Relaxed structures: Cd2SSe

In Cd2SSe, one Cd atom in 16 (site 5 of 6) was replaced by Ga, In or Hg. All runs used one cell of 32 atoms, in which the atoms and the lattice relaxed.

Cd2SSe (Pmm2), relaxed in r2SCAN:
{"group": "Pmm2", "cell": {"a": 4.248, "b": 8.501, "c": 11.992}, "sites": [["Cd", "1a", 0, 0, 0.2406], ["Cd", "1a", 0, 0, 0.7602], ["Cd", "1b", 0, 0.5, 0.2467], ["Cd", "1b", 0, 0.5, 0.7523], ["Cd", "2h", 0.5, 0.2436, 0.0063], ["Cd", "2h", 0.5, 0.2574, 0.4937], ["S", "1c", 0.5, 0, 0.8811], ["S", "1d", 0.5, 0.5, 0.3676], ["S", "2g", 0, 0.2512, 0.125], ["Se", "1c", 0.5, 0, 0.3698], ["Se", "1d", 0.5, 0.5, 0.882], ["Se", "2g", 0, 0.248, 0.625]]}

Cd2SSe (Pmm2), relaxed in PBEsol:
{"group": "Pmm2", "cell": {"a": 4.211, "b": 8.427, "c": 11.887}, "sites": [["Cd", "1c", 0.5, 0, 0.2404], ["Cd", "1c", 0.5, 0, 0.7605], ["Cd", "1d", 0.5, 0.5, 0.2466], ["Cd", "1d", 0.5, 0.5, 0.7522], ["Cd", "2g", 0, 0.2434, 0.0064], ["Cd", "2g", 0, 0.2578, 0.4935], ["S", "1a", 0, 0, 0.8811], ["S", "1b", 0, 0.5, 0.3675], ["S", "2h", 0.5, 0.2513, 0.125], ["Se", "1a", 0, 0, 0.3699], ["Se", "1b", 0, 0.5, 0.882], ["Se", "2h", 0.5, 0.2478, 0.6249]]}

Cd2SSe (Pmm2), relaxed in r2SCANh:
{"group": "Pmm2", "cell": {"a": 4.24, "b": 8.484, "c": 11.984}, "sites": [["Cd", "1c", 0.5, 0, 0.2407], ["Cd", "1c", 0.5, 0, 0.7601], ["Cd", "1d", 0.5, 0.5, 0.2467], ["Cd", "1d", 0.5, 0.5, 0.7523], ["Cd", "2g", 0, 0.2437, 0.0062], ["Cd", "2g", 0, 0.2573, 0.4937], ["S", "1a", 0, 0, 0.881], ["S", "1b", 0, 0.5, 0.3677], ["S", "2h", 0.5, 0.2512, 0.125], ["Se", "1a", 0, 0, 0.3698], ["Se", "1b", 0, 0.5, 0.8819], ["Se", "2h", 0.5, 0.248, 0.625]]}

Cd2SSe (Pmm2), relaxed in HSE06:
{"group": "Pmm2", "cell": {"a": 4.252, "b": 8.509, "c": 12.024}, "sites": [["Cd", "1c", 0.5, 0, 0.2408], ["Cd", "1c", 0.5, 0, 0.76], ["Cd", "1d", 0.5, 0.5, 0.2468], ["Cd", "1d", 0.5, 0.5, 0.7523], ["Cd", "2g", 0, 0.2437, 0.0062], ["Cd", "2g", 0, 0.2573, 0.4938], ["S", "1a", 0, 0, 0.881], ["S", "1b", 0, 0.5, 0.3679], ["S", "2h", 0.5, 0.2511, 0.125], ["Se", "1a", 0, 0, 0.3699], ["Se", "1b", 0, 0.5, 0.8818], ["Se", "2h", 0.5, 0.2482, 0.625]]}

Ga substituting for Cd (site 5 of 6) in Cd2SSe (Pmm2), 1 in 16, relaxed in r2SCAN:
32
Lattice="8.4958 0 0 0 -8.49 0 -4.2479 0 -11.9639" pbc="T T T"
Se 0.004 -4.245 -10.551
Se 4.244 -4.245 -10.551
S -0.128 0 -10.434
S 4.376 0 -10.434
Ga -2.124 0 -9.102
Cd 2.124 0 -9.091
Cd -2.124 -4.245 -9.022
Cd 2.124 -4.245 -8.998
Se -2.124 -6.488 -7.583
Se -2.124 -2.002 -7.583
Se 2.124 -6.384 -7.475
Se 2.124 -2.106 -7.475
Cd -0.014 -6.312 -5.921
Cd 4.262 -6.312 -5.921
Cd -0.014 -2.178 -5.921
Cd 4.262 -2.178 -5.921
S -0.034 -4.245 -4.416
S 4.282 -4.245 -4.416
Se -0.019 0 -4.43
Se 4.267 0 -4.43
Cd 2.124 -4.245 -3
Cd 6.372 -4.245 -2.903
Cd 2.124 0 -2.904
Cd 6.372 0 -2.853
S 2.124 -6.356 -1.515
S 2.124 -2.134 -1.515
S 6.372 -6.375 -1.442
S 6.372 -2.115 -1.442
Cd 0.029 -6.435 -0.061
Cd 4.218 -6.435 -0.061
Cd 0.029 -2.055 -0.061
Cd 4.218 -2.055 -0.061

Ga substituting for Cd (site 5 of 6) in Cd2SSe (Pmm2), 1 in 16, relaxed in PBEsol:
32
Lattice="8.4199 0 0 0 -8.4164 0 -4.2099 0 -11.8661" pbc="T T T"
Se 0.006 -4.208 -10.468
Se 4.204 -4.208 -10.468
S -0.117 0 -10.356
S 4.327 0 -10.356
Cd -2.105 -4.208 -8.953
Ga -2.105 0 -9.026
Cd 2.105 0 -9.017
Cd 2.105 -4.208 -8.922
Se -2.105 -6.422 -7.513
Se -2.105 -1.995 -7.513
Se 2.105 -6.329 -7.414
Se 2.105 -2.087 -7.414
Cd -0.012 -6.255 -5.869
Cd 4.222 -6.255 -5.869
Cd -0.012 -2.161 -5.869
Cd 4.222 -2.161 -5.869
S -0.034 -4.208 -4.378
S 4.244 -4.208 -4.378
Se -0.02 0 -4.393
Se 4.23 0 -4.393
Cd 2.105 -4.208 -2.977
Cd 6.315 -4.208 -2.879
Cd 2.105 0 -2.879
Cd 6.315 0 -2.824
S 2.105 -6.3 -1.505
S 2.105 -2.116 -1.505
S 6.315 -6.318 -1.43
S 6.315 -2.099 -1.43
Cd 0.03 -6.381 -0.064
Cd 4.18 -6.381 -0.064
Cd 0.03 -2.036 -0.064
Cd 4.18 -2.036 -0.064

Ga substituting for Cd (site 5 of 6) in Cd2SSe (Pmm2), 1 in 16, relaxed in HSE06:
32
Lattice="8.5192 0 0 0 -8.4953 0 -4.2596 0 -11.9901" pbc="T T T"
Se 0.005 -4.248 -10.568
Se 4.255 -4.248 -10.568
S -0.12 0 -10.461
S 4.379 0 -10.461
Ga -2.13 0 -9.136
Cd 2.13 0 -9.105
Cd -2.13 -4.248 -9.046
Cd 2.13 -4.248 -9.016
Se -2.13 -6.493 -7.595
Se -2.13 -2.002 -7.595
Se 2.13 -6.386 -7.489
Se 2.13 -2.11 -7.489
Cd -0.01 -6.32 -5.935
Cd 4.27 -6.32 -5.935
Cd -0.01 -2.175 -5.935
Cd 4.27 -2.175 -5.935
S -0.029 -4.248 -4.43
S 4.288 -4.248 -4.43
Se -0.017 0 -4.434
Se 4.276 0 -4.434
Cd 2.13 -4.248 -3.002
Cd 6.389 -4.248 -2.925
Cd 2.13 0 -2.906
Cd 6.389 0 -2.86
S 2.13 -6.361 -1.512
S 6.389 -6.375 -1.451
S 2.13 -2.135 -1.512
S 6.389 -2.121 -1.451
Cd 0.025 -6.435 -0.062
Cd 4.235 -6.435 -0.062
Cd 0.025 -2.061 -0.062
Cd 4.235 -2.061 -0.062

In substituting for Cd (site 5 of 6) in Cd2SSe (Pmm2), 1 in 16, relaxed in r2SCAN:
32
Lattice="8.5352 0 0 0 -8.5208 0 -4.2676 0 -12.035" pbc="T T T"
Se 0.008 -4.26 -10.616
Se 4.26 -4.26 -10.616
S 0.012 0 -10.609
S 4.255 0 -10.609
In -2.134 0 -9.155
Cd -2.134 -4.26 -9.089
Cd 2.134 -4.26 -9.052
Cd 2.134 0 -9.13
Se -2.134 -6.396 -7.511
Se 2.134 -6.404 -7.519
Se -2.134 -2.125 -7.511
Se 2.134 -2.117 -7.519
Cd 0.022 -6.322 -5.92
Cd 4.245 -6.322 -5.92
Cd 0.022 -2.199 -5.92
Cd 4.245 -2.199 -5.92
S 0.004 -4.26 -4.412
S 4.263 -4.26 -4.412
Se -0.001 0 -4.448
Se 4.268 0 -4.448
Cd 2.134 -4.26 -2.961
Cd 6.401 -4.26 -2.977
Cd 2.134 0 -2.897
Cd 6.401 0 -2.897
S 2.134 -6.384 -1.501
S 6.401 -6.38 -1.514
S 2.134 -2.137 -1.501
S 6.401 -2.141 -1.514
Cd -0.005 -6.431 -0.099
Cd 4.273 -6.431 -0.099
Cd -0.005 -2.09 -0.099
Cd 4.273 -2.09 -0.099

In substituting for Cd (site 5 of 6) in Cd2SSe (Pmm2), 1 in 16, relaxed in PBEsol:
32
Lattice="8.4582 0 0 0 -8.4466 0 -4.2291 0 -11.9329" pbc="T T T"
Se 0.01 -4.223 -10.529
Se 4.219 -4.223 -10.529
S 0.015 0 -10.522
S 4.214 0 -10.522
In -2.115 0 -9.074
Cd 2.115 0 -9.051
Cd -2.115 -4.223 -9.019
Cd 2.115 -4.223 -8.974
Se 2.115 -6.349 -7.455
Se 2.115 -2.098 -7.455
Se -2.115 -6.333 -7.443
Se -2.115 -2.114 -7.443
Cd 0.023 -6.265 -5.868
Cd 4.206 -6.265 -5.868
Cd 0.023 -2.182 -5.868
Cd 4.206 -2.182 -5.868
S 0.002 -4.223 -4.373
S 4.227 -4.223 -4.373
Se -0.002 0 -4.411
Se 4.231 0 -4.411
Cd 2.115 -4.223 -2.939
Cd 6.344 -4.223 -2.949
Cd 2.115 0 -2.872
Cd 6.344 0 -2.868
S 2.115 -6.327 -1.491
S 6.344 -6.324 -1.499
S 2.115 -2.119 -1.491
S 6.344 -2.122 -1.499
Cd -0.003 -6.377 -0.1
Cd 4.232 -6.377 -0.1
Cd -0.003 -2.069 -0.1
Cd 4.232 -2.069 -0.1

In substituting for Cd (site 5 of 6) in Cd2SSe (Pmm2), 1 in 16, relaxed in HSE06:
32
Lattice="8.5541 0 0 0 -8.5268 0 -4.277 0 -12.0583" pbc="T T T"
Se 0.006 -4.263 -10.63
Se 4.271 -4.263 -10.63
S 0.016 0 -10.628
S 4.261 0 -10.628
In -2.139 0 -9.191
Cd -2.139 -4.263 -9.102
Cd 2.139 -4.263 -9.068
Cd 2.139 0 -9.141
Se -2.139 -6.412 -7.529
Se 2.139 -6.406 -7.529
Se -2.139 -2.115 -7.529
Se 2.139 -2.121 -7.529
Cd 0.021 -6.331 -5.934
Cd 4.256 -6.331 -5.934
Cd 0.021 -2.196 -5.934
Cd 4.256 -2.196 -5.934
Se 0 0 -4.452
Se 4.277 0 -4.452
S 0.003 -4.263 -4.427
S 4.274 -4.263 -4.427
Cd 2.139 -4.263 -2.972
Cd 6.416 -4.263 -2.987
Cd 2.139 0 -2.9
Cd 6.416 0 -2.902
S 2.139 -6.387 -1.503
S 6.416 -6.383 -1.515
S 2.139 -2.14 -1.503
S 6.416 -2.144 -1.515
Cd -0.006 -6.433 -0.097
Cd 4.283 -6.433 -0.097
Cd -0.006 -2.094 -0.097
Cd 4.283 -2.094 -0.097

Hg substituting for Cd (site 5 of 6) in Cd2SSe (Pmm2), 1 in 16, relaxed in r2SCAN:
32
Lattice="8.5013 0 0 0 -8.5048 0 -4.2507 0 -11.9999" pbc="T T T"
Se 0.003 -4.252 -10.585
Se 4.248 -4.252 -10.585
S 0.015 0 -10.586
S 4.236 0 -10.586
Hg -2.125 0 -9.115
Cd 2.125 0 -9.118
Cd -2.125 -4.252 -9.041
Cd 2.125 -4.252 -9.026
Se -2.125 -6.377 -7.486
Se 2.125 -6.395 -7.499
Se -2.125 -2.128 -7.486
Se 2.125 -2.109 -7.499
Cd 0.006 -6.316 -5.92
Cd 4.245 -6.316 -5.92
Cd 0.006 -2.189 -5.92
Cd 4.245 -2.189 -5.92
S 0.003 -4.252 -4.409
S 4.248 -4.252 -4.409
Se 0.001 0 -4.436
Se 4.25 0 -4.436
Cd 2.125 -4.252 -2.956
Cd 6.376 -4.252 -2.964
Cd 2.125 0 -2.885
Cd 6.376 0 -2.887
S 2.125 -6.368 -1.499
S 6.376 -6.367 -1.504
S 2.125 -2.136 -1.499
S 6.376 -2.138 -1.504
Cd -0.001 -6.431 -0.079
Cd 4.251 -6.431 -0.079
Cd -0.001 -2.074 -0.079
Cd 4.251 -2.074 -0.079

Hg substituting for Cd (site 5 of 6) in Cd2SSe (Pmm2), 1 in 16, relaxed in PBEsol:
32
Lattice="8.4265 0 0 0 -8.4309 0 -4.2133 0 -11.8942" pbc="T T T"
Se 0.003 -4.215 -10.493
Se 4.211 -4.215 -10.493
S 0.013 0 -10.492
S 4.201 0 -10.492
Cd -2.107 -4.215 -8.958
Hg -2.107 0 -9.04
Cd 2.107 0 -9.043
Cd 2.107 -4.215 -8.946
Se -2.107 -6.325 -7.421
Se 2.107 -6.342 -7.434
Se -2.107 -2.106 -7.421
Se 2.107 -2.089 -7.434
Cd 0.005 -6.257 -5.866
Cd 4.208 -6.257 -5.866
Cd 0.005 -2.173 -5.866
Cd 4.208 -2.173 -5.866
S 0.003 -4.215 -4.367
S 4.211 -4.215 -4.367
Se 0.001 0 -4.399
Se 4.212 0 -4.399
Cd 2.107 -4.215 -2.929
Cd 6.32 -4.215 -2.937
Cd 2.107 0 -2.857
Cd 6.32 0 -2.861
S 2.107 -6.313 -1.486
S 6.32 -6.311 -1.491
S 2.107 -2.118 -1.486
S 6.32 -2.12 -1.491
Cd -0.001 -6.376 -0.08
Cd 4.214 -6.376 -0.08
Cd -0.001 -2.054 -0.08
Cd 4.214 -2.054 -0.08

Hg substituting for Cd (site 5 of 6) in Cd2SSe (Pmm2), 1 in 16, relaxed in r2SCANh:
32
Lattice="8.4831 0 0 0 -8.487 0 -4.2416 0 -11.9903" pbc="T T T"
Se 0.003 -4.243 -10.576
Se 4.239 -4.243 -10.576
S 0.012 0 -10.574
S 4.229 0 -10.574
Hg -2.121 0 -9.105
Cd 2.121 0 -9.11
Cd -2.121 -4.243 -9.034
Cd 2.121 -4.243 -9.019
Se -2.121 -6.365 -7.483
Se 2.121 -6.382 -7.493
Se -2.121 -2.122 -7.483
Se 2.121 -2.105 -7.493
Cd 0.005 -6.303 -5.916
Cd 4.236 -6.303 -5.916
Cd 0.005 -2.184 -5.916
Cd 4.236 -2.184 -5.916
S 0.002 -4.243 -4.407
S 4.24 -4.243 -4.407
Se 0.001 0 -4.433
Se 4.241 0 -4.433
Cd 2.121 -4.243 -2.956
Cd 6.362 -4.243 -2.961
Cd 2.121 0 -2.884
Cd 6.362 0 -2.886
S 2.121 -6.355 -1.499
S 6.362 -6.354 -1.502
S 2.121 -2.132 -1.499
S 6.362 -2.133 -1.502
Cd 0 -6.417 -0.077
Cd 4.241 -6.417 -0.077
Cd 0 -2.07 -0.077
Cd 4.241 -2.07 -0.077

Hg substituting for Cd (site 5 of 6) in Cd2SSe (Pmm2), 1 in 16, relaxed in HSE06:
32
Lattice="8.5073 0 0 0 -8.5121 0 -4.2537 0 -12.0291" pbc="T T T"
Se 0.003 -4.256 -10.609
Se 4.251 -4.256 -10.609
S 0.009 0 -10.605
S 4.245 0 -10.605
Cd -2.127 -4.256 -9.062
Hg -2.127 0 -9.131
Cd 2.127 0 -9.14
Cd 2.127 -4.256 -9.048
Se -2.127 -6.385 -7.509
Se 2.127 -6.4 -7.518
Se -2.127 -2.127 -7.509
Se 2.127 -2.113 -7.518
Cd 0.005 -6.322 -5.937
Cd 4.249 -6.322 -5.937
Cd 0.005 -2.19 -5.937
Cd 4.249 -2.19 -5.937
S 0.001 -4.256 -4.423
S 4.252 -4.256 -4.423
Se 0 0 -4.448
Se 4.253 0 -4.448
Cd 2.127 -4.256 -2.966
Cd 6.381 -4.256 -2.969
Cd 2.127 0 -2.895
Cd 6.381 0 -2.896
S 2.127 -6.375 -1.504
S 6.381 -6.375 -1.506
S 2.127 -2.137 -1.504
S 6.381 -2.137 -1.506
Cd 0 -6.437 -0.076
Cd 4.253 -6.437 -0.076
Cd 0 -2.075 -0.076
Cd 4.253 -2.075 -0.076
